Relaxed structures: MgCd2ZnO4

In MgCd2ZnO4, every Zn atom was replaced by Co, Ni or Sn. Each began in the structure of MgCd2ZnO4, and the atoms and the lattice relaxed within its symmetry.

MgCd2ZnO4 (P3m1), relaxed in r2SCAN (our DFT code):
{"group": "P3m1", "cell": {"a": 3.404, "c": 11.145}, "sites": [["Cd", "1a", 0, 0, 0.0171], ["Cd", "1b", "1/3", "2/3", 0.7408], ["Mg", "1a", 0, 0, 0.4858], ["O", "1a", 0, 0, 0.2156], ["O", "1a", 0, 0, 0.6609], ["O", "1b", "1/3", "2/3", 0.439], ["O", "1b", "1/3", "2/3", 0.9372], ["Zn", "1b", "1/3", "2/3", 0.2642]]}

MgCd2ZnO4 (P3m1), relaxed in LDA (SIESTA):
{"group": "P3m1", "cell": {"a": 3.358, "c": 11.003}, "sites": [["Cd", "1a", 0, 0, 0.0179], ["Cd", "1b", "1/3", "2/3", 0.7423], ["Mg", "1a", 0, 0, 0.4849], ["O", "1a", 0, 0, 0.2151], ["O", "1a", 0, 0, 0.6621], ["O", "1b", "1/3", "2/3", 0.4378], ["O", "1b", "1/3", "2/3", 0.9378], ["Zn", "1b", "1/3", "2/3", 0.2626]]}

MgCd2CoO4 (P3m1), spin-polarized, not the ground state, relaxed in r2SCAN (our DFT code):
{"group": "P3m1", "cell": {"a": 3.405, "c": 11.115}, "sites": [["Cd", "1a", 0, 0, 0.0179], ["Cd", "1b", "1/3", "2/3", 0.7409], ["Co", "1b", "1/3", "2/3", 0.2637], ["Mg", "1a", 0, 0, 0.4851], ["O", "1a", 0, 0, 0.2174], ["O", "1a", 0, 0, 0.6601], ["O", "1b", "1/3", "2/3", 0.4379], ["O", "1b", "1/3", "2/3", 0.9376]]}

MgCd2CoO4 (P3m1), spin-polarized, not the ground state, relaxed in PBEsol (our DFT code):
{"group": "P3m1", "cell": {"a": 3.376, "c": 11.121}, "sites": [["Cd", "1a", 0, 0, 0.0193], ["Cd", "1b", "1/3", "2/3", 0.7425], ["Co", "1b", "1/3", "2/3", 0.2631], ["Mg", "1a", 0, 0, 0.484], ["O", "1a", 0, 0, 0.2202], ["O", "1a", 0, 0, 0.6588], ["O", "1b", "1/3", "2/3", 0.4349], ["O", "1b", "1/3", "2/3", 0.9377]]}

MgCd2CoO4 (P3m1), spin-polarized, not the ground state, relaxed in LDA (SIESTA):
{"group": "P3m1", "cell": {"a": 3.343, "c": 10.918}, "sites": [["Cd", "1a", 0, 0, 0.0214], ["Cd", "1b", "1/3", "2/3", 0.7425], ["Co", "1b", "1/3", "2/3", 0.2594], ["Mg", "1a", 0, 0, 0.4813], ["O", "1a", 0, 0, 0.2236], ["O", "1a", 0, 0, 0.6591], ["O", "1b", "1/3", "2/3", 0.4337], ["O", "1b", "1/3", "2/3", 0.9395]]}

MgCd2NiO4 (P3m1), spin-polarized, relaxed in PBEsol (our DFT code):
{"group": "P3m1", "cell": {"a": 3.4, "c": 10.892}, "sites": [["Cd", "1a", 0, 0, 0.0206], ["Cd", "1b", "1/3", "2/3", 0.7397], ["Mg", "1a", 0, 0, 0.4788], ["Ni", "1b", "1/3", "2/3", 0.2604], ["O", "1a", 0, 0, 0.2261], ["O", "1a", 0, 0, 0.6589], ["O", "1b", "1/3", "2/3", 0.4355], ["O", "1b", "1/3", "2/3", 0.9406]]}

MgCd2NiO4 (P3m1), spin-polarized, relaxed in LDA (SIESTA):
{"group": "P3m1", "cell": {"a": 3.368, "c": 10.691}, "sites": [["Cd", "1a", 0, 0, 0.0226], ["Cd", "1b", "1/3", "2/3", 0.7396], ["Mg", "1a", 0, 0, 0.4761], ["Ni", "1b", "1/3", "2/3", 0.2579], ["O", "1a", 0, 0, 0.2288], ["O", "1a", 0, 0, 0.6589], ["O", "1b", "1/3", "2/3", 0.4347], ["O", "1b", "1/3", "2/3", 0.942]]}

MgCd2SnO4 (P3m1), unstable to distortion according to a learned potential, relaxed in r2SCAN (our DFT code):
{"group": "P3m1", "cell": {"a": 3.489, "c": 12.024}, "sites": [["Cd", "1a", 0, 0, 0.9903], ["Cd", "1b", "1/3", "2/3", 0.7412], ["Mg", "1a", 0, 0, 0.5136], ["O", "1a", 0, 0, 0.1765], ["O", "1a", 0, 0, 0.6764], ["O", "1b", "1/3", "2/3", 0.4709], ["O", "1b", "1/3", "2/3", 0.9253], ["Sn", "1b", "1/3", "2/3", 0.2664]]}

MgCd2SnO4 (P3m1), unstable to distortion according to a learned potential, relaxed in PBEsol (our DFT code):
{"group": "P3m1", "cell": {"a": 3.485, "c": 11.941}, "sites": [["Cd", "1a", 0, 0, 0.9913], ["Cd", "1b", "1/3", "2/3", 0.742], ["Mg", "1a", 0, 0, 0.512], ["O", "1a", 0, 0, 0.1783], ["O", "1a", 0, 0, 0.6759], ["O", "1b", "1/3", "2/3", 0.4675], ["O", "1b", "1/3", "2/3", 0.926], ["Sn", "1b", "1/3", "2/3", 0.2675]]}

MgCd2SnO4 (P3m1), unstable to distortion according to a learned potential, relaxed in LDA (SIESTA):
{"group": "P3m1", "cell": {"a": 3.461, "c": 11.833}, "sites": [["Cd", "1a", 0, 0, 0.9894], ["Cd", "1b", "1/3", "2/3", 0.7424], ["Mg", "1a", 0, 0, 0.5135], ["O", "1a", 0, 0, 0.1752], ["O", "1a", 0, 0, 0.6782], ["O", "1b", "1/3", "2/3", 0.4694], ["O", "1b", "1/3", "2/3", 0.9256], ["Sn", "1b", "1/3", "2/3", 0.267]]}

MgCd2SnO4 (P3m1), held on the lattice of MgCd2ZnO4, relaxed in r2SCAN (our DFT code):
{"group": "P3m1", "cell": {"a": 3.404, "c": 11.144}, "sites": [["Cd", "1a", 0, 0, 0.99], ["Cd", "1b", "1/3", "2/3", 0.7381], ["Mg", "1a", 0, 0, 0.5069], ["O", "1a", 0, 0, 0.1812], ["O", "1a", 0, 0, 0.6745], ["O", "1b", "1/3", "2/3", 0.4714], ["O", "1b", "1/3", "2/3", 0.9276], ["Sn", "1b", "1/3", "2/3", 0.271]]}

MgCd2SnO4 (P3m1), held on the lattice of MgCd2ZnO4, relaxed in PBEsol (our DFT code):
{"group": "P3m1", "cell": {"a": 3.4, "c": 11.11}, "sites": [["Cd", "1a", 0, 0, 0.9907], ["Cd", "1b", "1/3", "2/3", 0.7388], ["Mg", "1a", 0, 0, 0.5061], ["O", "1a", 0, 0, 0.1824], ["O", "1a", 0, 0, 0.6746], ["O", "1b", "1/3", "2/3", 0.4695], ["O", "1b", "1/3", "2/3", 0.9282], ["Sn", "1b", "1/3", "2/3", 0.2703]]}

MgCd2SnO4 (P3m1), held on the lattice of MgCd2ZnO4, relaxed in LDA (SIESTA):
{"group": "P3m1", "cell": {"a": 3.358, "c": 11.003}, "sites": [["Cd", "1a", 0, 0, 0.9886], ["Cd", "1b", "1/3", "2/3", 0.7382], ["Mg", "1a", 0, 0, 0.507], ["O", "1a", 0, 0, 0.179], ["O", "1a", 0, 0, 0.6757], ["O", "1b", "1/3", "2/3", 0.4735], ["O", "1b", "1/3", "2/3", 0.9269], ["Sn", "1b", "1/3", "2/3", 0.2717]]}
